Relaxed structures from a DFT study of interstitial Fe in AlN (P63mc)

They can include metastable forms, forms that only their symmetry keeps from distorting, and reference structures, such as a clean host or a free molecule. Many lattices were held, and may come from another functional.

A supercell with the defect (36 Al, 1 Fe and 36 N atoms, charge +1, net moment 3 μB), relaxed in r2SCAN:
73
Lattice="9.3154 0 0 4.6577 8.0673 0 0 0 9.952" pbc="T T T"
Al 3.105 1.795 0.011
Al 4.65 4.486 0.015
Al 10.876 4.486 0.015
Al 6.209 7.17 0.011
Al 9.317 7.17 0.011
Al 12.421 7.163 0.015
Fe 7.763 2.689 1.027
N 3.103 1.788 1.905
N 6.171 1.77 1.927
N 9.35 1.77 1.927
N 4.64 4.488 1.909
N 7.76 4.522 1.927
N 10.88 4.488 1.909
N 6.21 7.17 1.905
N 9.311 7.17 1.905
N 12.418 7.152 1.909
Al 1.569 0.887 2.512
Al 4.641 0.887 2.512
Al 3.105 3.584 2.503
Al 4.659 6.275 2.503
Al 7.763 6.294 2.512
Al 10.866 6.275 2.503
Al 7.763 0.819 2.564
Al 6.144 3.624 2.564
Al 9.382 3.624 2.564
N 1.556 0.898 4.402
N 4.659 0.898 4.402
N 7.765 0.892 4.43
N 3.108 3.591 4.396
N 6.208 3.591 4.43
N 9.323 3.591 4.43
N 4.657 6.275 4.396
N 7.765 6.278 4.402
N 10.873 6.275 4.396
Al 3.105 1.799 4.979
Al 6.204 1.789 4.999
Al 9.322 1.789 4.999
Al 4.646 4.489 5.004
Al 7.763 4.49 4.999
Al 10.88 4.489 5.004
Al 6.205 7.168 4.979
Al 9.321 7.168 4.979
Al 12.421 7.157 5.004
N 3.103 1.799 6.867
N 6.203 1.788 6.9
N 9.318 1.788 6.9
N 4.651 4.482 6.895
N 7.761 4.485 6.9
N 10.87 4.482 6.895
N 6.201 7.165 6.867
N 9.321 7.165 6.867
N 12.418 7.164 6.895
Al 1.572 0.885 7.431
Al 4.638 0.885 7.431
Al 7.763 6.297 7.431
Al 7.763 0.89 7.459
Al 3.105 3.584 7.478
Al 6.205 3.588 7.459
Al 9.321 3.588 7.459
Al 4.659 6.275 7.478
Al 10.867 6.275 7.478
N 1.613 0.865 9.326
N 4.602 0.865 9.326
N 7.765 6.343 9.326
N 7.765 0.897 9.372
N 3.108 3.583 9.378
N 6.211 3.589 9.372
N 9.319 3.588 9.372
N 4.664 6.279 9.378
N 10.867 6.279 9.378
Al 6.094 1.726 9.847
Al 9.432 1.726 9.847
Al 7.763 4.617 9.848

A supercell with the defect (96 Al, 1 Fe and 96 N atoms, charge +1, net moment 3 μB), relaxed in r2SCAN:
193
Lattice="12.4205 0 0 6.2102 10.7565 0 0 0 14.928" pbc="T T T"
Al 3.132 1.792 0.007
Al 6.183 1.792 0.007
Al 4.658 4.484 0.007
Al 7.75 4.489 0.011
Al 13.986 4.489 0.011
Al 6.208 7.17 0.007
Al 9.302 7.195 0.007
Al 12.434 7.195 0.007
Al 15.527 7.17 0.007
Al 7.777 9.836 0.007
Al 13.959 9.837 0.007
Al 17.078 9.845 0.011
Al 10.868 9.86 0.003
Fe 10.868 2.689 1.014
N 3.11 1.791 1.904
N 6.204 1.791 1.904
N 9.275 1.769 1.921
N 12.46 1.769 1.921
N 4.657 4.482 1.905
N 7.741 4.494 1.908
N 10.867 4.528 1.921
N 13.994 4.494 1.908
N 6.209 7.17 1.905
N 9.313 7.176 1.905
N 12.422 7.176 1.905
N 15.526 7.17 1.905
N 17.078 9.835 1.908
N 7.766 9.855 1.905
N 10.867 9.86 1.904
N 13.969 9.855 1.904
Al 1.578 0.882 2.512
Al 4.658 0.893 2.502
Al 7.738 0.882 2.512
Al 3.118 3.584 2.502
Al 6.198 3.584 2.502
Al 4.658 6.275 2.498
Al 7.758 6.286 2.502
Al 10.868 6.303 2.512
Al 13.978 6.286 2.502
Al 6.218 8.954 2.502
Al 9.319 8.966 2.502
Al 12.417 8.966 2.502
Al 15.518 8.954 2.502
Al 10.868 0.816 2.559
Al 9.246 3.626 2.559
Al 12.49 3.626 2.559
N 1.556 0.895 4.403
N 4.658 0.897 4.397
N 7.76 0.895 4.403
N 10.868 0.891 4.423
N 3.106 3.585 4.399
N 6.211 3.585 4.399
N 9.311 3.589 4.423
N 12.426 3.589 4.423
N 4.658 6.275 4.395
N 7.764 6.275 4.399
N 10.868 6.279 4.403
N 13.973 6.275 4.399
N 6.211 8.965 4.399
N 9.316 8.964 4.397
N 12.421 8.964 4.397
N 15.526 8.965 4.399
Al 3.108 1.793 4.994
Al 6.207 1.793 4.994
Al 9.308 1.789 5.004
Al 12.428 1.789 5.004
Al 4.658 4.483 4.989
Al 7.751 4.489 5.007
Al 10.868 4.49 5.004
Al 13.985 4.489 5.007
Al 6.209 7.17 4.99
Al 9.314 7.173 4.994
Al 12.422 7.173 4.994
Al 15.527 7.17 4.99
Al 17.078 9.847 5.007
Al 7.764 9.857 4.994
Al 10.868 9.86 4.988
Al 13.972 9.857 4.994
N 3.104 1.793 6.889
N 6.21 1.793 6.889
N 9.315 1.792 6.897
N 12.42 1.792 6.897
N 4.657 4.482 6.885
N 7.761 4.482 6.896
N 10.867 4.481 6.897
N 13.974 4.482 6.896
N 6.209 7.17 6.885
N 9.314 7.17 6.889
N 12.421 7.17 6.889
N 15.526 7.17 6.885
N 7.761 9.86 6.889
N 10.867 9.86 6.882
N 13.974 9.86 6.889
N 17.078 9.858 6.896
Al 1.554 0.895 7.479
Al 4.658 0.895 7.472
Al 7.761 0.895 7.479
Al 10.868 0.895 7.484
Al 3.108 3.586 7.478
Al 6.207 3.586 7.478
Al 9.314 3.586 7.484
Al 12.422 3.586 7.484
Al 4.658 6.275 7.476
Al 7.761 6.277 7.478
Al 10.868 6.277 7.479
Al 13.975 6.277 7.478
Al 6.211 8.961 7.478
Al 9.317 8.965 7.472
Al 12.419 8.965 7.472
Al 15.525 8.961 7.478
N 1.554 0.896 9.378
N 4.658 0.895 9.366
N 7.763 0.896 9.378
N 10.868 0.897 9.385
N 3.107 3.588 9.373
N 6.209 3.588 9.373
N 9.316 3.586 9.385
N 12.421 3.586 9.385
N 4.658 6.275 9.374
N 7.761 6.275 9.373
N 10.868 6.276 9.378
N 13.976 6.275 9.373
N 6.21 8.962 9.373
N 9.317 8.965 9.366
N 12.419 8.965 9.366
N 15.527 8.962 9.373
Al 3.111 1.795 9.95
Al 6.205 1.795 9.95
Al 9.313 1.791 9.962
Al 12.423 1.791 9.962
Al 4.658 4.484 9.962
Al 7.758 4.484 9.959
Al 10.868 4.485 9.962
Al 13.978 4.484 9.959
Al 6.208 7.17 9.962
Al 9.31 7.175 9.95
Al 12.426 7.175 9.95
Al 15.527 7.17 9.962
Al 7.764 9.854 9.95
Al 10.868 9.86 9.954
Al 13.972 9.854 9.95
Al 17.078 9.855 9.959
N 3.114 1.797 11.846
N 6.201 1.797 11.846
N 9.306 7.176 11.846
N 12.429 7.176 11.846
N 7.763 9.85 11.846
N 13.972 9.85 11.846
N 9.308 1.788 11.873
N 12.427 1.788 11.873
N 4.657 4.483 11.861
N 7.76 4.483 11.86
N 10.867 4.49 11.873
N 13.976 4.483 11.86
N 6.208 7.17 11.861
N 15.527 7.17 11.861
N 10.868 9.86 11.853
N 17.078 9.856 11.86
Al 1.58 0.88 12.404
Al 4.658 0.895 12.438
Al 7.735 0.88 12.404
Al 10.868 0.889 12.43
Al 3.109 3.586 12.443
Al 6.207 3.586 12.443
Al 9.309 3.589 12.43
Al 12.427 3.589 12.429
Al 4.658 6.275 12.447
Al 7.761 6.278 12.443
Al 10.868 6.307 12.404
Al 13.975 6.278 12.443
Al 6.212 8.961 12.443
Al 9.316 8.964 12.438
Al 12.42 8.964 12.438
Al 15.524 8.961 12.443
N 1.626 0.854 14.303
N 4.658 0.892 14.337
N 7.69 0.854 14.303
N 10.868 0.894 14.346
N 3.106 3.582 14.346
N 6.21 3.582 14.346
N 9.313 3.587 14.346
N 12.424 3.588 14.346
N 4.658 6.275 14.348
N 7.766 6.277 14.346
N 13.971 6.277 14.346
N 10.868 6.36 14.303
N 6.214 8.966 14.346
N 9.32 8.966 14.337
N 12.417 8.966 14.337
N 15.523 8.966 14.346
Al 9.188 1.719 14.822
Al 12.548 1.719 14.821
Al 10.868 4.629 14.821

A supercell with the defect (36 Al, 1 Fe and 36 N atoms, charge +1, net moment 3 μB), relaxed in HSE06 with r2SCAN's correction to the forces for the k-mesh:
73
Lattice="9.3133 0 0 4.6567 8.0656 0 0 0 9.9491" pbc="T T T"
Al 3.105 1.795 0.012
Al 4.65 4.485 0.015
Al 10.873 4.485 0.015
Al 6.207 7.169 0.012
Al 9.316 7.169 0.012
Al 12.418 7.162 0.015
Fe 7.762 2.689 0.992
N 3.102 1.788 1.905
N 6.172 1.77 1.927
N 9.346 1.77 1.927
N 4.64 4.487 1.909
N 7.758 4.519 1.927
N 10.877 4.487 1.909
N 6.208 7.168 1.905
N 9.309 7.168 1.905
N 12.415 7.151 1.909
Al 1.568 0.887 2.512
Al 4.641 0.887 2.512
Al 3.104 3.583 2.502
Al 4.658 6.274 2.502
Al 7.761 6.291 2.512
Al 10.864 6.274 2.502
Al 7.761 0.822 2.562
Al 6.144 3.622 2.562
Al 9.377 3.622 2.562
N 1.556 0.898 4.401
N 4.658 0.898 4.401
N 7.764 0.893 4.429
N 3.107 3.59 4.395
N 6.206 3.59 4.429
N 9.321 3.59 4.429
N 4.656 6.274 4.395
N 7.764 6.277 4.402
N 10.871 6.274 4.396
Al 3.105 1.799 4.976
Al 6.203 1.789 4.998
Al 9.32 1.789 4.998
Al 4.646 4.488 5.003
Al 7.761 4.488 4.998
Al 10.877 4.488 5.003
Al 6.204 7.167 4.976
Al 9.319 7.167 4.976
Al 12.418 7.157 5.003
N 3.102 1.799 6.864
N 6.202 1.788 6.899
N 9.315 1.788 6.9
N 4.651 4.481 6.895
N 7.759 4.484 6.9
N 10.867 4.481 6.895
N 6.199 7.163 6.864
N 9.319 7.163 6.864
N 12.415 7.163 6.895
Al 1.572 0.884 7.426
Al 4.637 0.885 7.426
Al 7.761 6.296 7.426
Al 7.761 0.89 7.46
Al 3.104 3.584 7.475
Al 6.204 3.587 7.46
Al 9.318 3.587 7.46
Al 4.657 6.274 7.475
Al 10.865 6.274 7.475
N 1.616 0.863 9.322
N 4.599 0.864 9.322
N 7.764 6.346 9.322
N 7.764 0.899 9.373
N 3.107 3.582 9.375
N 6.212 3.587 9.373
N 9.315 3.586 9.374
N 4.663 6.278 9.375
N 10.864 6.278 9.375
Al 6.085 1.721 9.847
Al 9.438 1.72 9.847
Al 7.761 4.625 9.847

A supercell with the defect (36 Al, 1 Fe and 36 N atoms, charge +1, net moment 3 μB), relaxed in PBEsol with r2SCAN's correction to the forces for the k-mesh:
73
Lattice="9.3391 0 0 4.6695 8.0879 0 0 0 9.9644" pbc="T T T"
Al 3.113 1.8 0.01
Al 4.664 4.497 0.013
Al 10.904 4.498 0.013
Al 6.224 7.188 0.01
Al 9.342 7.188 0.01
Al 12.453 7.183 0.013
Fe 7.783 2.696 1.051
N 3.11 1.793 1.908
N 6.19 1.775 1.926
N 9.367 1.777 1.926
N 4.651 4.5 1.911
N 7.78 4.526 1.926
N 10.91 4.501 1.911
N 6.225 7.188 1.908
N 9.334 7.187 1.908
N 12.45 7.168 1.911
Al 1.57 0.89 2.512
Al 4.653 0.889 2.513
Al 3.113 3.593 2.504
Al 4.671 6.291 2.505
Al 7.782 6.307 2.512
Al 10.894 6.292 2.504
Al 7.781 0.82 2.566
Al 6.157 3.633 2.566
Al 9.408 3.634 2.565
N 1.559 0.901 4.406
N 4.671 0.9 4.407
N 7.785 0.895 4.437
N 3.116 3.601 4.402
N 6.224 3.6 4.437
N 9.347 3.6 4.437
N 4.669 6.291 4.403
N 7.785 6.293 4.406
N 10.902 6.291 4.402
Al 3.113 1.804 4.982
Al 6.22 1.794 5.004
Al 9.346 1.794 5.004
Al 4.658 4.5 5.01
Al 7.783 4.501 5.004
Al 10.908 4.501 5.01
Al 6.221 7.186 4.982
Al 9.345 7.186 4.982
Al 12.453 7.176 5.01
N 3.11 1.804 6.874
N 6.219 1.792 6.91
N 9.341 1.793 6.91
N 4.663 4.493 6.906
N 7.78 4.496 6.91
N 10.898 4.494 6.906
N 6.216 7.182 6.874
N 9.344 7.182 6.874
N 12.45 7.183 6.907
Al 1.576 0.887 7.438
Al 4.65 0.887 7.438
Al 7.782 6.313 7.438
Al 7.782 0.894 7.47
Al 3.113 3.593 7.486
Al 6.221 3.596 7.47
Al 9.344 3.597 7.469
Al 4.671 6.291 7.486
Al 10.894 6.291 7.486
N 1.618 0.867 9.338
N 4.613 0.867 9.337
N 7.785 6.361 9.338
N 7.785 0.905 9.39
N 3.117 3.593 9.39
N 6.232 3.595 9.39
N 9.342 3.597 9.388
N 4.676 6.295 9.39
N 10.895 6.296 9.39
Al 6.109 1.73 9.865
Al 9.455 1.733 9.86
Al 7.785 4.626 9.86
